Relaxed structures: CdZnO2

One point defect at a time was put into CdZnO2: Zn vacancy; O interstitial; Cu interstitial. The perfect cell has 32 atoms. Its lattice was held, and the atoms relaxed.

A neutral Zn vacancy in CdZnO2 (Pmn21), 32-atom cell, spin-polarized, relaxed in PBEsol:
31
Lattice="0 6.0842 5.3197 0 -6.0842 5.3197 6.7533 0 5.3197" pbc="T T T"
Cd 1.763 -0.681 2.758
O 0 0.497 2.967
Cd 0 0.702 5.111
Zn 1.679 3.53 5.345
Zn 1.69 -2.54 5.352
Cd 3.414 0.619 5.353
Cd 0 -5.419 5.66
O 0 -3.305 5.825
O 1.663 -0.614 5.758
O 5.053 -0.686 5.871
O 3.364 -3.381 6.03
O 0 2.687 6.037
O 3.389 2.703 6.03
Zn 3.383 -3.544 8.006
Cd 1.605 -0.627 7.981
Zn 0 2.482 8.044
Zn 3.37 2.541 8.006
Cd 4.99 -0.681 8.078
O 3.424 -5.429 8.457
O 3.329 0.656 8.457
O 0 0.644 8.642
O 5.078 -2.761 8.68
O 1.675 3.323 8.68
O 1.954 -2.564 8.773
O 4.799 3.52 8.773
Zn 5.064 -2.54 10.672
Cd 3.34 0.619 10.673
Zn 5.074 3.53 10.665
O 5.091 -0.614 11.078
O 1.701 -0.686 11.191
Cd 5.148 -0.627 13.3

A neutral O interstitial in CdZnO2 (Pmn21), 32-atom cell, relaxed in PBEsol:
33
Lattice="0 6.0842 5.3197 0 -6.0842 5.3197 6.7533 0 5.3197" pbc="T T T"
Zn 0.036 2.475 2.733
Cd 1.609 -0.649 2.79
O 0.05 0.675 3.438
O 5.065 -0.891 5.131
Cd 0.157 -5.337 5.229
Cd 3.219 0.747 5.229
Zn 1.736 -2.54 5.398
Zn 1.641 3.544 5.398
Cd 0.027 0.576 5.647
O 1.777 -0.678 5.912
O 3.381 -3.376 6.102
O 0.058 -3.342 6.089
O 3.319 2.743 6.089
O 5.065 0.077 6.289
Zn 3.389 -3.483 8.071
Cd 1.768 -0.649 8.109
Zn 3.34 2.475 8.053
O 3.352 -5.42 8.355
Cd 5.065 -0.575 8.402
O 0.025 0.664 8.355
O 5.065 3.24 8.646
O 1.691 -2.722 8.748
O 1.686 3.362 8.748
O 5.065 -2.717 8.795
O 3.327 0.675 8.758
Zn 5.065 3.269 10.626
Zn 5.065 -2.627 10.806
Cd 3.35 0.576 10.967
O 1.599 -0.678 11.232
O 5.065 -0.723 11.206
O 6.749 2.709 11.422
Cd 5.065 -0.704 13.446
Zn 6.741 2.601 13.391

A neutral Cu interstitial in CdZnO2 (Pmn21), 32-atom cell, relaxed in PBEsol:
33
Lattice="0 6.0842 5.3197 0 -6.0842 5.3197 6.7533 0 5.3197" pbc="T T T"
Zn 0.017 2.64 2.533
Cd 1.697 -0.768 2.609
O 3.286 0.579 3.18
Zn 1.829 -2.772 5.254
Cd 3.198 0.539 5.379
Zn 1.712 3.473 5.39
O 4.977 -0.681 5.682
O 0.008 -3.355 5.915
O 3.439 -3.507 6.053
Cu 0.03 -1.001 6.078
O 1.828 -0.963 6.055
O 3.332 2.58 6.053
Cd 5.026 -0.767 7.903
Zn 3.327 -3.624 8.019
Zn 0.002 2.439 8.045
Zn 3.441 2.453 8.019
O 6.744 0.616 8.076
Cd 1.724 -0.655 8.312
O 3.477 0.587 8.548
O 5.032 -2.805 8.64
O 0.004 0.618 8.633
O 1.731 3.272 8.638
O 1.663 -2.833 8.733
O 5.11 3.247 8.73
Cd 6.649 1.084 10.158
Zn 4.942 -2.762 10.577
Cd 3.517 0.519 10.749
Zn 5.033 3.503 10.707
Cd 6.751 -5.517 10.841
O 1.754 -0.708 11.022
O 4.983 -0.937 11.346
O 6.746 2.785 11.421
Cd 5.044 -0.66 13.616
